Relaxed structures: CdSn5Te6

Biaxial strain was applied to CdSn5Te6 in the (001) plane. Positive strain is tensile. Indices refer to the conventional cell of the ordered crystal (C2/m). On the cubic axes of the simpler crystal in which Cd and Sn aren't told apart, (001) is of the type {111}. The atoms and the rest of the lattice relaxed, so that the only stress is the imposed one.

CdSn5Te6 (C2/m), relaxed in r2SCAN (VASP):
{"group": "C2/m", "cell": {"a": 7.737, "b": 13.41, "c": 7.745, "beta": 109.4}, "sites": [["Cd", "2a", 0, 0, 0], ["Sn", "2d", 0, 0.5, 0.5], ["Sn", "4g", 0, 0.3337, 0], ["Sn", "4h", 0, 0.1671, 0.5], ["Te", "4i", 0.2447, 0, 0.755], ["Te", "8j", 0.2456, 0.1632, 0.2461]]}

CdSn5Te6 (C2/m), relaxed in PBEsol (VASP):
{"group": "C2/m", "cell": {"a": 7.634, "b": 13.243, "c": 7.65, "beta": 109.39}, "sites": [["Cd", "2a", 0, 0, 0], ["Sn", "2d", 0, 0.5, 0.5], ["Sn", "4g", 0, 0.3341, 0], ["Sn", "4h", 0, 0.1681, 0.5], ["Te", "4i", 0.2443, 0, 0.7552], ["Te", "8j", 0.2454, 0.1631, 0.2459]]}

CdSn5Te6 (C2/m), relaxed in BEEF-vdW (VASP):
{"group": "C2/m", "cell": {"a": 7.878, "b": 13.65, "c": 7.888, "beta": 109.45}, "sites": [["Cd", "2a", 0, 0, 0], ["Sn", "2d", 0, 0.5, 0.5], ["Sn", "4g", 0, 0.3335, 0], ["Sn", "4h", 0, 0.1672, 0.5], ["Te", "4i", 0.2444, 0, 0.7536], ["Te", "8j", 0.2451, 0.1631, 0.2456]]}

CdSn5Te6 (C2/m), relaxed in BLYP (SIESTA):
{"group": "C2/m", "cell": {"a": 8.041, "b": 13.922, "c": 8.044, "beta": 109.48}, "sites": [["Cd", "2a", 0, 0, 0], ["Sn", "2d", 0, 0.5, 0.5], ["Sn", "4g", 0, 0.333, 0], ["Sn", "4h", 0, 0.1666, 0.5], ["Te", "4i", 0.2435, 0, 0.7534], ["Te", "8j", 0.2439, 0.1624, 0.2444]]}

CdSn5Te6 (C2/m), +1% biaxial strain in the (001) plane, relaxed in r2SCAN (VASP):
{"group": "C2/m", "cell": {"a": 7.814, "b": 13.545, "c": 7.682, "beta": 109.77}, "sites": [["Cd", "2a", 0, 0, 0], ["Sn", "2d", 0, 0.5, 0.5], ["Sn", "4g", 0, 0.3338, 0], ["Sn", "4h", 0, 0.1671, 0.5], ["Te", "4i", 0.2446, 0, 0.7551], ["Te", "8j", 0.2456, 0.1632, 0.2463]]}

CdSn5Te6 (C2/m), +1% biaxial strain in the (001) plane, relaxed in PBEsol (VASP):
{"group": "C2/m", "cell": {"a": 7.71, "b": 13.375, "c": 7.579, "beta": 109.77}, "sites": [["Cd", "2a", 0, 0, 0], ["Sn", "2d", 0, 0.5, 0.5], ["Sn", "4g", 0, 0.3343, 0], ["Sn", "4h", 0, 0.1682, 0.5], ["Te", "4i", 0.2441, 0, 0.7553], ["Te", "8j", 0.2455, 0.1631, 0.2461]]}

CdSn5Te6 (C2/m), +1% biaxial strain in the (001) plane, relaxed in BEEF-vdW (VASP):
{"group": "C2/m", "cell": {"a": 7.957, "b": 13.787, "c": 7.825, "beta": 109.81}, "sites": [["Cd", "2a", 0, 0, 0], ["Sn", "2d", 0, 0.5, 0.5], ["Sn", "4g", 0, 0.3335, 0], ["Sn", "4h", 0, 0.1671, 0.5], ["Te", "4i", 0.2444, 0, 0.7539], ["Te", "8j", 0.2452, 0.1631, 0.2458]]}

CdSn5Te6 (C2/m), +1% biaxial strain in the (001) plane, relaxed in BLYP (SIESTA):
{"group": "C2/m", "cell": {"a": 8.121, "b": 14.063, "c": 7.997, "beta": 109.83}, "sites": [["Cd", "2a", 0, 0, 0], ["Sn", "2d", 0, 0.5, 0.5], ["Sn", "4g", 0, 0.3322, 0], ["Sn", "4h", 0, 0.1656, 0.5], ["Te", "4i", 0.2434, 0, 0.7532], ["Te", "8j", 0.2435, 0.1621, 0.2441]]}

CdSn5Te6 (C2/m), +2% biaxial strain in the (001) plane, relaxed in r2SCAN (VASP):
{"group": "C2/m", "cell": {"a": 7.892, "b": 13.679, "c": 7.619, "beta": 110.14}, "sites": [["Cd", "2a", 0, 0, 0], ["Sn", "2d", 0, 0.5, 0.5], ["Sn", "4g", 0, 0.3339, 0], ["Sn", "4h", 0, 0.1672, 0.5], ["Te", "4i", 0.2445, 0, 0.7552], ["Te", "8j", 0.2456, 0.1632, 0.2464]]}

CdSn5Te6 (C2/m), +2% biaxial strain in the (001) plane, relaxed in PBEsol (VASP):
{"group": "C2/m", "cell": {"a": 7.786, "b": 13.507, "c": 7.508, "beta": 110.16}, "sites": [["Cd", "2a", 0, 0, 0], ["Sn", "2d", 0, 0.5, 0.5], ["Sn", "4g", 0, 0.3344, 0], ["Sn", "4h", 0, 0.1684, 0.5], ["Te", "4i", 0.244, 0, 0.7554], ["Te", "8j", 0.2455, 0.1631, 0.2463]]}

CdSn5Te6 (C2/m), +2% biaxial strain in the (001) plane, relaxed in BEEF-vdW (VASP):
{"group": "C2/m", "cell": {"a": 8.036, "b": 13.924, "c": 7.761, "beta": 110.17}, "sites": [["Cd", "2a", 0, 0, 0], ["Sn", "2d", 0, 0.5, 0.5], ["Sn", "4g", 0, 0.3336, 0], ["Sn", "4h", 0, 0.1672, 0.5], ["Te", "4i", 0.2444, 0, 0.7542], ["Te", "8j", 0.2454, 0.1631, 0.246]]}

CdSn5Te6 (C2/m), +2% biaxial strain in the (001) plane, relaxed in BLYP (SIESTA):
{"group": "C2/m", "cell": {"a": 8.202, "b": 14.202, "c": 7.949, "beta": 110.24}, "sites": [["Cd", "2a", 0, 0, 0], ["Sn", "2d", 0, 0.5, 0.5], ["Sn", "4g", 0, 0.3317, 0], ["Sn", "4h", 0, 0.1649, 0.5], ["Te", "4i", 0.2434, 0, 0.7527], ["Te", "8j", 0.2429, 0.162, 0.2437]]}

CdSn5Te6 (C2/m), +3% biaxial strain in the (001) plane, relaxed in r2SCAN (VASP):
{"group": "C2/m", "cell": {"a": 7.969, "b": 13.813, "c": 7.555, "beta": 110.52}, "sites": [["Cd", "2a", 0, 0, 0], ["Sn", "2d", 0, 0.5, 0.5], ["Sn", "4g", 0, 0.334, 0], ["Sn", "4h", 0, 0.1673, 0.5], ["Te", "4i", 0.2444, 0, 0.7553], ["Te", "8j", 0.2457, 0.1631, 0.2466]]}

CdSn5Te6 (C2/m), +3% biaxial strain in the (001) plane, relaxed in PBEsol (VASP):
{"group": "C2/m", "cell": {"a": 7.863, "b": 13.64, "c": 7.437, "beta": 110.57}, "sites": [["Cd", "2a", 0, 0, 0], ["Sn", "2d", 0, 0.5, 0.5], ["Sn", "4g", 0, 0.3344, 0], ["Sn", "4h", 0, 0.1685, 0.5], ["Te", "4i", 0.2439, 0, 0.7555], ["Te", "8j", 0.2455, 0.1631, 0.2464]]}

CdSn5Te6 (C2/m), +3% biaxial strain in the (001) plane, relaxed in BEEF-vdW (VASP):
{"group": "C2/m", "cell": {"a": 8.115, "b": 14.06, "c": 7.698, "beta": 110.53}, "sites": [["Cd", "2a", 0, 0, 0], ["Sn", "2d", 0, 0.5, 0.5], ["Sn", "4g", 0, 0.3338, 0], ["Sn", "4h", 0, 0.1674, 0.5], ["Te", "4i", 0.2444, 0, 0.7544], ["Te", "8j", 0.2455, 0.1631, 0.2462]]}

CdSn5Te6 (C2/m), +3% biaxial strain in the (001) plane, relaxed in BLYP (SIESTA):
{"group": "C2/m", "cell": {"a": 8.282, "b": 14.341, "c": 7.9, "beta": 110.62}, "sites": [["Cd", "2a", 0, 0, 0], ["Sn", "2d", 0, 0.5, 0.5], ["Sn", "4g", 0, 0.3303, 0], ["Sn", "4h", 0, 0.1631, 0.5], ["Te", "4i", 0.2442, 0, 0.7518], ["Te", "8j", 0.2425, 0.1615, 0.243]]}

CdSn5Te6 (C2/m), +3% biaxial strain in the (001) plane, other dimensions held, relaxed in r2SCAN (VASP):
{"group": "C2/m", "cell": {"a": 7.969, "b": 13.813, "c": 7.77, "beta": 109.95}, "sites": [["Cd", "2a", 0, 0, 0], ["Sn", "2d", 0, 0.5, 0.5], ["Sn", "4g", 0, 0.3323, 0], ["Sn", "4h", 0, 0.165, 0.5], ["Te", "4i", 0.2445, 0, 0.754], ["Te", "8j", 0.2448, 0.1628, 0.2455]]}

CdSn5Te6 (C2/m), +3% biaxial strain in the (001) plane, other dimensions held, relaxed in PBEsol (VASP):
{"group": "C2/m", "cell": {"a": 7.863, "b": 13.64, "c": 7.675, "beta": 109.93}, "sites": [["Cd", "2a", 0, 0, 0], ["Sn", "2d", 0, 0.5, 0.5], ["Sn", "4g", 0, 0.334, 0], ["Sn", "4h", 0, 0.1677, 0.5], ["Te", "4i", 0.2441, 0, 0.7554], ["Te", "8j", 0.2454, 0.163, 0.2461]]}

CdSn5Te6 (C2/m), +3% biaxial strain in the (001) plane, other dimensions held, relaxed in BEEF-vdW (VASP):
{"group": "C2/m", "cell": {"a": 8.115, "b": 14.06, "c": 7.915, "beta": 110.0}, "sites": [["Cd", "2a", 0, 0, 0], ["Sn", "2d", 0, 0.5, 0.5], ["Sn", "4g", 0, 0.3311, 0], ["Sn", "4h", 0, 0.164, 0.5], ["Te", "4i", 0.2444, 0, 0.752], ["Te", "8j", 0.2441, 0.1626, 0.2446]]}

CdSn5Te6 (C2/m), +3% biaxial strain in the (001) plane, other dimensions held, relaxed in BLYP (SIESTA):
{"group": "C2/m", "cell": {"a": 8.282, "b": 14.341, "c": 8.071, "beta": 110.02}, "sites": [["Cd", "2a", 0, 0, 0], ["Sn", "2d", 0, 0.5, 0.5], ["Sn", "4g", 0, 0.3243, 0], ["Sn", "4h", 0, 0.1567, 0.5], ["Te", "4i", 0.2437, 0, 0.7456], ["Te", "8j", 0.2386, 0.1593, 0.238]]}
